Crystal record: Au2GaSb2 (Cmc21)

Au2GaSb2 was built from Au2GaSn2 (Cmc21) by replacing Sn by Sb.

The geometry is from PBEsol (our DFT code, 420 eV cutoff) under symmetry constraints. Values from the hybrid HSE06 (our DFT code), the machine-learned potential SevenNet-l3i5 and r2SCAN (our DFT code) follow a separate relaxation.

Computing times, on virtual CPUs of a shared AMD EPYC server
Method | k-points | One run
PBEsol (our DFT code) | 8×8×4 | 2.1 min on 1 CPU
v2-sregTM (VASP) | 8×8×4 | not given
r2SCAN (our DFT code) | 8×8×4 | 88 s on 1 CPU
HSE06 (our DFT code) | 8×8×4 | 98 s on 12 CPUs
HSEsol (our DFT code) | 8×8×4 | 1.7 min on 12 CPUs
SevenNet-l3i5 | n/a | under 1 s on 1 CPU
One run is the wall time to compute the 10-atom cell from scratch, at fixed geometry with those k-points, plus any analysis of its bands, orbitals and charges, which differs between methods.

HSE06 tends to make a metal's bands too wide and its moments too large, so a GGA is often nearer to measurement. The density of states is a broadened average over interpolated bands, and can be 20% or more from the value at the Fermi level itself.

Property | PBEsol | HSE06 | SevenNet-l3i5 | r2SCAN
Formation energy (eV/atom) | −0.059 | −0.035 | −0.079 | −0.038
Volume per atom (Å³) | 23.40 | 23.95 | 25.37 | 24.00
Bulk modulus (GPa) | 64 | n/a | 59 | 67
Density of states at E_F (states/eV per atom) | 0.41 | 0.36 | n/a | 0.40
Shear modulus (GPa) | 19 | n/a | 8 | 21
Debye temperature from elasticity (K) | 162 | n/a | 106 | 171
Highest phonon at Γ (cm⁻¹) | 204 | n/a | 167 | 193

It has no band gap in PBEsol. It has none in HSE06 or HSEsol either.

At 0 K, PBEsol finds no imaginary vibration at the zone centre.

The crystal is orthorhombic (Cmc21). Its primitive cell in fractional coordinates:
a, b, c = 6.375, 6.375, 9.191 Å; α, β, γ = 90°, 90°, 141.21°
Ga 0.6254 0.3746 0.6007
Ga 0.3746 0.6254 0.1007
Sb 0.8777 0.1223 0.7108
Sb 0.1223 0.8777 0.2108
Sb 0.5924 0.4076 0.8934
Sb 0.4076 0.5924 0.3934
Au 0.9664 0.0336 0.9876
Au 0.0336 0.9664 0.4876
Au 0.75 0.25 0.119
Au 0.25 0.75 0.619